Relaxed structures: Mo2S2SeTe

Sheets with different numbers of (001) layers were taken from layered Mo2S2SeTe, stacked as in the bulk. Indices refer to the conventional cell of the ordered crystal (Pm). Each sheet stands free in vacuum, and its atoms and in-plane lattice relaxed.

A sheet of Mo2S2SeTe (Pm), 1 layer, relaxed in r2SCAN+D3(BJ):
6
Lattice="5.678 0 0 0 3.2945 0 0 0 16.5864" pbc="T T F"
Se 1.899 0 6.535
S 4.722 1.647 6.628
Mo 3.84 0 8.168
Mo 0.89 1.647 8.163
S 4.729 1.647 9.689
Te 1.899 0 10.058

A sheet of Mo2S2SeTe (Pm), 1 layer, relaxed in rVV10:
6
Lattice="5.7531 0 0 0 3.3416 0 0 0 16.5864" pbc="T T F"
Se 1.925 0 6.503
S 4.783 1.671 6.606
Mo 3.893 0 8.168
Mo 0.901 1.671 8.161
S 4.792 1.671 9.712
Te 1.924 0 10.091

A sheet of Mo2S2SeTe (Pm), 2 layers, relaxed in r2SCAN+D3(BJ):
12
Lattice="5.6762 0 0 0 3.2949 0 0 0 23.2065" pbc="T T F"
Se 1.898 0 6.533
S 4.719 1.647 6.626
Mo 3.84 0 8.165
Mo 0.888 1.647 8.16
S 4.726 1.647 9.691
Te 1.899 0 10.047
Se 5.468 0 13.153
S 2.623 1.647 13.257
Mo 1.735 0 14.79
Mo 4.466 1.647 14.787
S 2.625 1.647 16.312
Te 5.473 0 16.68

A sheet of Mo2S2SeTe (Pm), 2 layers, relaxed in rVV10:
12
Lattice="5.7571 0 0 0 3.3453 0 0 0 23.2065" pbc="T T F"
Se 1.925 0 6.487
S 4.784 1.673 6.589
Mo 3.896 0 8.15
Mo 0.898 1.673 8.144
S 4.792 1.673 9.699
Te 1.926 0 10.065
Se 5.546 0 13.135
S 2.661 1.673 13.251
Mo 1.762 0 14.805
Mo 4.529 1.673 14.802
S 2.663 1.673 16.349
Te 5.552 0 16.728

A sheet of Mo2S2SeTe (Pm), 3 layers, relaxed in r2SCAN+D3(BJ):
18
Lattice="5.6754 0 0 0 3.2948 0 0 0 29.8266" pbc="T T F"
Se 1.908 0 6.533
S 4.728 1.647 6.626
Mo 3.849 0 8.165
Mo 0.898 1.647 8.16
S 4.735 1.647 9.692
Te 1.909 0 10.048
Se 5.466 0 13.15
S 2.62 1.647 13.255
Mo 1.735 0 14.787
Mo 4.462 1.647 14.784
S 2.621 1.647 16.314
Te 5.472 0 16.67
Se 3.355 0 19.772
S 0.51 1.647 19.878
Mo 5.298 0 21.41
Mo 2.353 1.647 21.407
S 0.512 1.647 22.932
Te 3.36 0 23.301

A sheet of Mo2S2SeTe (Pm), 3 layers, relaxed in rVV10:
18
Lattice="5.7586 0 0 0 3.3468 0 0 0 29.8266" pbc="T T F"
Se 1.93 0 6.476
S 4.79 1.673 6.578
Mo 3.902 0 8.138
Mo 0.903 1.673 8.132
S 4.798 1.673 9.687
Te 1.931 0 10.053
Se 5.546 0 13.117
S 2.658 1.673 13.233
Mo 1.762 0 14.787
Mo 4.526 1.673 14.784
S 2.66 1.673 16.336
Te 5.553 0 16.703
Se 3.41 0 19.766
S 0.523 1.673 19.883
Mo 5.384 0 21.437
Mo 2.392 1.673 21.433
S 0.526 1.673 22.98
Te 3.415 0 23.359

A sheet of Mo2S2SeTe (Pm), 4 layers, relaxed in r2SCAN+D3(BJ):
24
Lattice="5.676 0 0 0 3.2954 0 0 0 36.4467" pbc="T T F"
Se 1.907 0 6.539
S 4.728 1.648 6.632
Mo 3.849 0 8.171
Mo 0.898 1.648 8.165
S 4.735 1.648 9.695
Te 1.909 0 10.053
Se 5.469 0 13.15
S 2.622 1.648 13.254
Mo 1.737 0 14.785
Mo 4.465 1.648 14.782
S 2.624 1.648 16.311
Te 5.475 0 16.669
Se 3.36 0 19.77
S 0.514 1.648 19.874
Mo 5.304 0 21.405
Mo 2.357 1.648 21.402
S 0.515 1.648 22.931
Te 3.367 0 23.289
Se 1.254 0 26.393
S 4.084 1.648 26.496
Mo 3.199 0 28.028
Mo 0.251 1.648 28.025
S 4.087 1.648 29.55
Te 1.26 0 29.918

A sheet of Mo2S2SeTe (Pm), 4 layers, relaxed in rVV10:
24
Lattice="5.761 0 0 0 3.3482 0 0 0 36.4467" pbc="T T F"
Se 1.928 0 6.478
S 4.79 1.674 6.58
Mo 3.901 0 8.14
Mo 0.901 1.674 8.134
S 4.797 1.674 9.687
Te 1.929 0 10.054
Se 5.544 0 13.107
S 2.656 1.674 13.222
Mo 1.759 0 14.774
Mo 4.525 1.674 14.772
S 2.657 1.674 16.323
Te 5.552 0 16.692
Se 3.415 0 19.746
S 0.527 1.674 19.861
Mo 5.391 0 21.414
Mo 2.396 1.674 21.412
S 0.528 1.674 22.963
Te 3.423 0 23.331
Se 1.282 0 26.392
S 4.154 1.674 26.505
Mo 3.259 0 28.059
Mo 0.261 1.674 28.055
S 4.157 1.674 29.603
Te 1.287 0 29.98
